Relaxed structures: IrCu2Al6

Hydrostatic pressure was applied to IrCu2Al6. The atoms and the lattice relaxed at each pressure.

IrCu2Al6 (P2/m), at 4 GPa, relaxed in r2SCAN (VASP):
{"group": "P2/m", "cell": {"a": 5.016, "b": 4.173, "c": 6.829, "beta": 94.72}, "sites": [["Al", "1d", 0.5, 0, 0], ["Al", "1h", 0.5, 0.5, 0.5], ["Al", "2m", 0.163, 0, 0.6658], ["Al", "2n", 0.2306, 0.5, 0.1291], ["Cu", "2m", 0.332, 0, 0.3401], ["Ir", "1a", 0, 0, 0]]}

IrCu2Al6 (P2/m), at 4 GPa, relaxed in PBEsol (VASP):
{"group": "P2/m", "cell": {"a": 5.008, "b": 4.154, "c": 6.843, "beta": 94.23}, "sites": [["Al", "1d", 0.5, 0, 0], ["Al", "1h", 0.5, 0.5, 0.5], ["Al", "2m", 0.1636, 0, 0.6657], ["Al", "2n", 0.221, 0.5, 0.1373], ["Cu", "2m", 0.3321, 0, 0.3395], ["Ir", "1a", 0, 0, 0]]}

IrCu2Al6 (P2/m), at 8 GPa, relaxed in r2SCAN (VASP):
{"group": "P2/m", "cell": {"a": 4.97, "b": 4.124, "c": 6.776, "beta": 94.48}, "sites": [["Al", "1d", 0.5, 0, 0], ["Al", "1h", 0.5, 0.5, 0.5], ["Al", "2m", 0.1639, 0, 0.6654], ["Al", "2n", 0.2301, 0.5, 0.1317], ["Cu", "2m", 0.3314, 0, 0.3399], ["Ir", "1a", 0, 0, 0]]}

IrCu2Al6 (P2/m), at 8 GPa, relaxed in PBEsol (VASP):
{"group": "P2/m", "cell": {"a": 4.962, "b": 4.104, "c": 6.788, "beta": 93.95}, "sites": [["Al", "1d", 0.5, 0, 0], ["Al", "1h", 0.5, 0.5, 0.5], ["Al", "2m", 0.1645, 0, 0.6653], ["Al", "2n", 0.22, 0.5, 0.1398], ["Cu", "2m", 0.3316, 0, 0.3391], ["Ir", "1a", 0, 0, 0]]}

IrCu2Al6 (P2/m), at 12 GPa, relaxed in r2SCAN (VASP):
{"group": "P2/m", "cell": {"a": 4.93, "b": 4.08, "c": 6.73, "beta": 94.25}, "sites": [["Al", "1d", 0.5, 0, 0], ["Al", "1h", 0.5, 0.5, 0.5], ["Al", "2m", 0.1646, 0, 0.6651], ["Al", "2n", 0.2294, 0.5, 0.134], ["Cu", "2m", 0.3308, 0, 0.3396], ["Ir", "1a", 0, 0, 0]]}

IrCu2Al6 (P2/m), at 12 GPa, relaxed in PBEsol (VASP):
{"group": "P2/m", "cell": {"a": 4.921, "b": 4.062, "c": 6.739, "beta": 93.76}, "sites": [["Al", "1d", 0.5, 0, 0], ["Al", "1h", 0.5, 0.5, 0.5], ["Al", "2m", 0.165, 0, 0.6649], ["Al", "2n", 0.2195, 0.5, 0.1416], ["Cu", "2m", 0.3313, 0, 0.3388], ["Ir", "1a", 0, 0, 0]]}

IrCu2Al6 (P2/m), at 16 GPa, relaxed in r2SCAN (VASP):
{"group": "P2/m", "cell": {"a": 4.893, "b": 4.042, "c": 6.687, "beta": 94.05}, "sites": [["Al", "1d", 0.5, 0, 0], ["Al", "1h", 0.5, 0.5, 0.5], ["Al", "2m", 0.1652, 0, 0.6648], ["Al", "2n", 0.2289, 0.5, 0.136], ["Cu", "2m", 0.3304, 0, 0.3394], ["Ir", "1a", 0, 0, 0]]}

IrCu2Al6 (P2/m), at 16 GPa, relaxed in PBEsol (VASP):
{"group": "P2/m", "cell": {"a": 4.884, "b": 4.025, "c": 6.695, "beta": 93.57}, "sites": [["Al", "1d", 0.5, 0, 0], ["Al", "1h", 0.5, 0.5, 0.5], ["Al", "2m", 0.1655, 0, 0.6645], ["Al", "2n", 0.2189, 0.5, 0.1434], ["Cu", "2m", 0.3311, 0, 0.3386], ["Ir", "1a", 0, 0, 0]]}
